Relaxed structures: FeCo7

In FeCo7, one Fe atom in 4 was replaced by Al or Mo. All runs used one cell of 32 atoms, in which the atoms and the lattice relaxed.

Al substituting for Fe in FeCo7 (Fm-3m), 1 in 4, spin-polarized, relaxed in r2SCAN:
{"group": "Pm-3m", "cell": {"a": 7.055}, "sites": [["Al", "1a", 0, 0, 0], ["Co", "1b", 0.5, 0.5, 0.5], ["Co", "3d", 0, 0, 0.5], ["Co", "12i", 0, 0.2521, 0.2521], ["Co", "12j", 0.2507, 0.2507, 0.5], ["Fe", "3c", 0, 0.5, 0.5]]}

Al substituting for Fe in FeCo7 (Fm-3m), 1 in 4, spin-polarized, relaxed in PBEsol:
{"group": "Pm-3m", "cell": {"a": 6.965}, "sites": [["Al", "1a", 0, 0, 0], ["Co", "1b", 0.5, 0.5, 0.5], ["Co", "3d", 0, 0, 0.5], ["Co", "12i", 0, 0.2527, 0.2527], ["Co", "12j", 0.2505, 0.2505, 0.5], ["Fe", "3c", 0, 0.5, 0.5]]}

Mo substituting for Fe in FeCo7 (Fm-3m), 1 in 4, spin-polarized, relaxed in r2SCAN:
{"group": "Pm-3m", "cell": {"a": 7.072}, "sites": [["Co", "1b", 0.5, 0.5, 0.5], ["Co", "3d", 0, 0, 0.5], ["Co", "12i", 0, 0.2532, 0.2532], ["Co", "12j", 0.2505, 0.2505, 0.5], ["Fe", "3c", 0, 0.5, 0.5], ["Mo", "1a", 0, 0, 0]]}

Mo substituting for Fe in FeCo7 (Fm-3m), 1 in 4, spin-polarized, relaxed in PBEsol:
{"group": "Pm-3m", "cell": {"a": 6.97}, "sites": [["Co", "1b", 0.5, 0.5, 0.5], ["Co", "3d", 0, 0, 0.5], ["Co", "12i", 0, 0.2533, 0.2533], ["Co", "12j", 0.2503, 0.2503, 0.5], ["Fe", "3c", 0, 0.5, 0.5], ["Mo", "1a", 0, 0, 0]]}
